Relaxed structures: LiCuGa2Se4

The amount of Te in LiCuGa2Se4 was varied, by putting it in place of one Se atom in cells of 72, 40 and 16 atoms. In each cell the atoms and the lattice relaxed.

Te substituting for Se in LiCuGa2Se4 (I-42m), 2.78% Te, relaxed in HSE06:
72
Lattice="-0.0066 0.0066 11.7457 8.3237 -8.3237 5.8631 8.3491 8.3425 -5.8729" pbc="T T T"
Ga 8.29 5.501 -2.977
Se 6.934 4.116 -1.511
Li 0.007 -0.007 0.013
Li 11.105 0.023 -0.002
Cu 8.336 2.785 -0.018
Li 5.571 5.567 -0.012
Se 4.169 -1.393 1.453
Se 9.703 -1.395 1.481
Se 15.239 -1.398 1.463
Se 6.975 1.426 1.485
Se 12.517 1.431 1.486
Se 9.693 4.141 1.505
Ga 5.559 -2.764 2.909
Ga 11.11 -2.763 2.923
Ga 8.334 0.009 2.928
Ga 13.888 0.015 2.921
Ga 2.841 0.059 2.895
Ga 5.586 2.818 2.924
Ga 11.11 2.785 2.948
Ga 8.342 5.583 2.937
Se 4.215 -4.215 4.332
Se 9.737 -4.151 4.38
Se 6.917 -1.36 4.364
Se 12.483 -1.355 4.364
Se 4.227 1.415 4.362
Se 9.744 1.366 4.381
Se 6.938 4.217 4.38
Te 1.397 -1.397 4.496
Cu 5.558 -5.558 5.875
Cu 11.109 -5.522 5.855
Li 8.319 -2.756 5.87
Cu 5.558 0.013 5.854
Cu 11.119 0.002 5.868
Li 2.775 2.778 5.861
Li 8.323 2.77 5.853
Li 2.935 -2.935 5.998
Se 9.74 -6.889 7.336
Se 12.482 -4.156 7.346
Se 9.736 4.18 7.326
Se 6.911 -4.168 7.359
Se 9.737 -1.354 7.354
Se 4.202 -1.344 7.378
Se 15.268 -1.34 7.377
Se 6.916 1.374 7.358
Se 12.482 1.379 7.352
Ga 8.327 -5.538 8.794
Ga 5.558 -2.761 8.821
Ga 11.106 -2.761 8.796
Ga 2.759 0.007 8.81
Ga 8.333 0.015 8.801
Ga 13.873 0.024 8.824
Ga 5.525 2.763 8.797
Ga 11.106 2.79 8.782
Se 6.926 -6.926 10.23
Se 4.13 -4.13 10.25
Se 9.697 -4.134 10.237
Se 9.702 1.432 10.237
Se 1.401 -1.401 10.252
Se 6.977 -1.395 10.254
Se 12.494 -1.388 10.253
Se 4.125 1.411 10.253
Li 5.535 -5.535 11.747
Cu 2.765 -2.765 11.749
Cu 8.34 -2.77 11.741
Cu 13.864 -2.76 11.728
Li 5.573 0.026 11.726
Cu 8.232 -8.232 11.815
Se 9.683 -6.919 13.25
Se 6.964 -4.133 13.225
Se 12.499 -4.133 13.219
Ga 8.318 -5.524 14.697
Se 6.917 -6.917 16.129

Te substituting for Se in LiCuGa2Se4 (I-42m), 2.78% Te, relaxed in PBEsol:
72
Lattice="-0.009 0.009 11.5211 8.2965 -8.2965 5.7476 8.3259 8.3169 -5.7606" pbc="T T T"
Ga 8.271 5.484 -2.923
Se 6.927 4.092 -1.449
Li 0.01 -0.01 0.018
Li 11.071 0.027 -0.002
Cu 8.308 2.775 -0.021
Li 5.56 5.551 -0.012
Se 4.144 -1.4 1.381
Se 9.661 -1.401 1.414
Se 15.18 -1.404 1.398
Se 6.964 1.434 1.421
Se 12.491 1.443 1.42
Se 9.643 4.117 1.439
Ga 5.542 -2.751 2.846
Ga 2.833 0.055 2.838
Ga 11.076 -2.752 2.864
Ga 8.309 0.009 2.871
Ga 13.845 0.018 2.863
Ga 5.568 2.811 2.868
Ga 11.072 2.778 2.889
Ga 8.313 5.571 2.88
Se 4.216 -4.216 4.272
Se 9.718 -4.144 4.332
Se 6.882 -1.343 4.314
Se 12.433 -1.338 4.314
Se 9.726 1.349 4.332
Se 4.224 1.399 4.311
Se 6.902 4.221 4.332
Te 1.395 -1.395 4.449
Cu 11.074 -5.501 5.741
Cu 5.542 0.018 5.74
Li 2.766 2.766 5.749
Li 8.294 2.762 5.736
Cu 5.538 -5.538 5.759
Li 8.29 -2.745 5.759
Cu 11.085 0.002 5.753
Li 2.941 -2.941 5.9
Se 9.717 4.182 7.142
Se 9.721 -6.854 7.158
Se 6.874 -4.165 7.18
Se 12.431 -4.151 7.165
Se 4.2 -1.317 7.2
Se 9.718 -1.335 7.175
Se 15.227 -1.315 7.2
Se 6.883 1.362 7.182
Se 12.429 1.364 7.173
Ga 8.299 -5.519 8.623
Ga 11.069 -2.75 8.625
Ga 5.539 -2.746 8.65
Ga 2.746 0.013 8.641
Ga 8.308 0.017 8.631
Ga 5.506 2.758 8.628
Ga 11.068 2.784 8.607
Ga 13.825 0.029 8.659
Se 6.913 -6.913 10.068
Se 4.103 -4.103 10.084
Se 9.654 -4.107 10.075
Se 1.405 -1.405 10.09
Se 6.968 -1.4 10.093
Se 12.461 -1.392 10.093
Se 4.096 1.424 10.093
Se 9.66 1.444 10.075
Li 5.513 -5.513 11.523
Cu 2.754 -2.754 11.52
Cu 8.315 -2.759 11.514
Cu 13.818 -2.748 11.502
Li 5.555 0.032 11.497
Cu 8.207 -8.207 11.583
Se 6.953 -4.104 12.934
Se 12.468 -4.105 12.926
Se 9.632 -6.901 12.96
Ga 8.288 -5.499 14.419
Se 6.882 -6.882 15.857

Te substituting for Se in LiCuGa2Se4 (I-42m), 2.78% Te, relaxed in r2SCAN:
72
Lattice="-0.0072 0.0072 11.6427 8.3187 -8.3187 5.8108 8.3442 8.3369 -5.8213" pbc="T T T"
Ga 8.286 5.496 -2.955
Se 6.939 4.104 -1.483
Li 0.008 -0.008 0.015
Li 11.098 0.024 -0.002
Cu 8.329 2.782 -0.018
Li 5.57 5.564 -0.011
Se 4.158 -1.402 1.421
Se 15.219 -1.406 1.434
Se 9.688 -1.403 1.452
Se 6.978 1.433 1.457
Se 12.519 1.44 1.457
Se 9.675 4.128 1.477
Ga 5.555 -2.762 2.881
Ga 11.104 -2.761 2.897
Ga 8.329 0.008 2.902
Ga 13.879 0.015 2.895
Ga 2.841 0.058 2.867
Ga 5.582 2.816 2.899
Ga 11.102 2.782 2.922
Ga 8.336 5.581 2.911
Se 4.223 -4.223 4.306
Se 6.903 -1.35 4.341
Se 12.467 -1.345 4.341
Se 4.233 1.405 4.338
Se 9.74 -4.155 4.357
Se 9.747 1.354 4.358
Se 6.923 4.225 4.357
Te 1.392 -1.392 4.471
Cu 5.555 -5.555 5.823
Cu 11.103 -5.517 5.802
Li 8.313 -2.754 5.819
Cu 5.555 0.015 5.803
Cu 11.112 0.001 5.816
Li 2.773 2.775 5.81
Li 8.317 2.768 5.8
Li 2.939 -2.939 5.953
Se 9.739 4.186 7.242
Se 9.743 -6.875 7.255
Se 6.897 -4.174 7.278
Se 12.465 -4.162 7.265
Se 4.209 -1.331 7.299
Se 9.74 -1.344 7.273
Se 15.265 -1.327 7.298
Se 6.904 1.366 7.278
Se 12.464 1.368 7.272
Ga 8.322 -5.535 8.716
Ga 5.555 -2.758 8.744
Ga 11.098 -2.76 8.718
Ga 2.756 0.009 8.733
Ga 8.329 0.015 8.723
Ga 13.862 0.025 8.749
Ga 5.521 2.763 8.72
Ga 11.099 2.789 8.703
Se 6.929 -6.929 10.156
Se 4.118 -4.118 10.174
Se 9.682 -4.123 10.163
Se 1.408 -1.408 10.177
Se 6.983 -1.403 10.18
Se 12.492 -1.396 10.179
Se 4.112 1.421 10.179
Se 9.687 1.441 10.162
Li 5.529 -5.529 11.645
Cu 2.763 -2.763 11.644
Cu 8.336 -2.768 11.637
Cu 13.854 -2.759 11.624
Li 5.569 0.027 11.621
Cu 8.228 -8.228 11.707
Se 9.664 -6.921 13.119
Se 6.969 -4.12 13.093
Se 12.499 -4.121 13.087
Ga 8.312 -5.518 14.57
Se 6.905 -6.905 16.004

Te substituting for Se in LiCuGa2Se4 (I-42m), 5% Te, relaxed in HSE06:
40
Lattice="-2.8063 -8.3517 5.8767 8.3406 -2.7616 5.8711 2.7945 8.3637 5.8887" pbc="T T T"
Li 0.003 -0.004 0.008
Ga -0.065 -2.842 2.891
Ga 2.846 0.061 2.895
Se 4.236 1.407 4.372
Te 1.394 -1.395 4.49
Cu -0.022 -5.546 5.856
Cu 5.569 0.015 5.873
Li 2.776 2.764 5.862
Li 2.929 -2.922 6.005
Se -1.385 -6.913 7.349
Se 6.898 -4.173 7.346
Se 4.182 4.19 7.335
Se 1.344 -4.196 7.384
Se 4.201 -1.333 7.389
Se 1.35 1.407 7.4
Se 6.936 1.392 7.356
Ga 2.786 -5.53 8.824
Ga -0.014 -2.766 8.823
Ga 5.57 -2.747 8.823
Ga 2.761 0.019 8.826
Ga 8.356 0.037 8.802
Ga 5.547 2.791 8.792
Se 6.915 -6.972 10.245
Se 6.984 4.132 10.232
Se 4.103 -9.728 10.258
Se 4.15 -4.11 10.261
Se 1.395 -1.397 10.264
Se 6.964 -1.348 10.251
Se 4.136 1.443 10.254
Se 9.727 1.437 10.253
Li 5.542 -5.537 11.75
Li 5.559 0.051 11.748
Cu 2.762 -2.76 11.765
Cu 8.255 -2.675 11.832
Cu 8.349 2.791 11.751
Se 4.159 -1.385 13.222
Se 6.935 -4.126 13.261
Se 6.964 1.449 13.257
Ga 5.526 -2.763 14.697
Ga 8.299 0.021 14.714

Te substituting for Se in LiCuGa2Se4 (I-42m), 5% Te, relaxed in PBEsol:
40
Lattice="-2.8014 -8.3246 5.7621 8.3126 -2.7497 5.7545 2.7852 8.3409 5.778" pbc="T T T"
Li 0.004 -0.004 0.012
Ga -0.062 -2.832 2.829
Ga 2.837 0.057 2.835
Se -1.411 -4.201 4.324
Se 4.233 1.388 4.321
Te 1.393 -1.394 4.439
Cu -0.028 -5.528 5.74
Li 2.764 2.749 5.747
Cu 5.553 0.019 5.758
Li 2.934 -2.925 5.91
Se 4.177 4.192 7.149
Se -1.373 -6.879 7.171
Se 1.314 -4.192 7.205
Se 6.859 -4.167 7.164
Se 4.198 -1.304 7.213
Se 1.327 1.399 7.228
Se 6.902 1.38 7.177
Ga 8.33 0.042 8.632
Ga 5.523 2.787 8.617
Ga 2.769 -5.508 8.651
Ga -0.022 -2.752 8.655
Ga 5.55 -2.733 8.652
Ga 2.747 0.026 8.66
Se 4.073 -9.683 10.094
Se 4.117 -4.079 10.095
Se 1.397 -1.4 10.104
Se 6.953 -1.352 10.089
Se 4.107 1.458 10.093
Se 9.682 1.452 10.093
Se 6.97 4.11 10.062
Li 5.52 -5.511 11.522
Cu 2.748 -2.748 11.536
Li 5.54 0.057 11.52
Cu 8.317 2.789 11.523
Cu 8.233 -2.666 11.598
Se 4.129 -1.387 12.924
Se 6.918 -4.09 12.969
Se 6.948 1.467 12.966
Ga 5.5 -2.745 14.413
Ga 8.266 0.033 14.434

Te substituting for Se in LiCuGa2Se4 (I-42m), 5% Te, relaxed in r2SCAN:
40
Lattice="-2.805 -8.3463 5.8251 8.3356 -2.7599 5.8188 2.7921 8.3594 5.8378" pbc="T T T"
Li 0.002 -0.004 0.008
Ga -0.064 -2.841 2.861
Ga 2.845 0.06 2.865
Se 4.242 1.395 4.348
Se -1.416 -4.214 4.35
Te 1.39 -1.392 4.464
Cu -0.024 -5.542 5.804
Cu 5.566 0.017 5.823
Li 2.773 2.759 5.81
Li 2.933 -2.925 5.962
Se -1.376 -6.9 7.267
Se 1.33 -4.203 7.306
Se 6.883 -4.179 7.263
Se 4.208 -1.319 7.312
Se 1.337 1.399 7.323
Se 6.923 1.383 7.276
Se 4.189 4.196 7.25
Ga 2.783 -5.526 8.747
Ga -0.017 -2.764 8.747
Ga 5.567 -2.745 8.746
Ga 8.352 0.037 8.725
Ga 5.542 2.791 8.713
Ga 2.758 0.022 8.751
Se 4.09 -9.712 10.184
Se 4.137 -4.098 10.186
Se 1.402 -1.404 10.191
Se 6.967 -1.355 10.178
Se 9.712 1.446 10.18
Se 4.123 1.455 10.181
Se 6.987 4.121 10.156
Li 5.54 -5.531 11.648
Li 5.554 0.053 11.645
Cu 8.341 2.789 11.647
Cu 2.759 -2.758 11.66
Cu 8.253 -2.675 11.724
Se 6.938 -4.11 13.131
Se 4.147 -1.393 13.087
Se 6.967 1.459 13.126
Ga 5.52 -2.759 14.569
Ga 8.292 0.024 14.587

Te substituting for Se in LiCuGa2Se4 (I-42m), 12.5% Te, relaxed in HSE06 (doubtful):
16
Lattice="-2.7734 2.7734 -5.8912 2.8026 -2.8026 -5.9199 -5.6381 -5.6381 0" pbc="T T T"
Se -4.159 -4.199 -10.322
Se -1.439 -1.48 -10.322
Ga -2.771 -5.59 -8.877
Ga -0.048 -2.867 -8.877
Se -1.349 1.349 -7.477
Se -1.393 -4.245 -7.414
Se -4.227 -1.411 -7.444
Te 1.422 -1.422 -7.29
Li -2.817 -2.821 -5.939
Cu -0.069 0.069 -5.822
Li -2.609 2.609 -5.75
Se -4.243 -4.216 -4.424
Se -1.422 -1.395 -4.424
Ga -2.83 -5.613 -2.996
Ga -0.025 -2.808 -2.996
Cu -2.814 -2.824 -0.034

Te substituting for Se in LiCuGa2Se4 (I-42m), 12.5% Te, relaxed in PBEsol:
16
Lattice="-2.7572 2.7572 -5.7706 2.7976 -2.7976 -5.8095 -5.6251 -5.6251 0" pbc="T T T"
Se -4.126 -4.181 -10.157
Se -1.444 -1.499 -10.157
Ga -2.76 -5.583 -8.7
Ga -0.042 -2.865 -8.7
Se -4.224 -1.401 -7.264
Se -1.324 1.324 -7.307
Se -1.375 -4.25 -7.232
Te 1.429 -1.429 -7.105
Li -2.807 -2.818 -5.823
Cu -0.064 0.064 -5.716
Li -2.569 2.569 -5.607
Se -4.252 -4.215 -4.377
Se -1.41 -1.374 -4.377
Ga -2.825 -5.594 -2.947
Ga -0.031 -2.8 -2.947
Cu -2.804 -2.821 -0.034

Te substituting for Se in LiCuGa2Se4 (I-42m), 12.5% Te, relaxed in r2SCAN:
16
Lattice="-2.7712 2.7712 -5.8391 2.8034 -2.8034 -5.8703 -5.6359 -5.6359 0" pbc="T T T"
Se -4.144 -4.188 -10.248
Se -1.448 -1.492 -10.248
Ga -2.767 -5.59 -8.8
Ga -0.046 -2.869 -8.8
Se -4.235 -1.401 -7.363
Se -1.338 1.338 -7.399
Se -1.381 -4.255 -7.335
Te 1.421 -1.421 -7.212
Li -2.814 -2.822 -5.889
Cu -0.067 0.067 -5.778
Li -2.599 2.599 -5.689
Se -4.253 -4.222 -4.402
Se -1.414 -1.383 -4.402
Ga -2.829 -5.609 -2.972
Ga -0.027 -2.807 -2.972
Cu -2.811 -2.825 -0.034
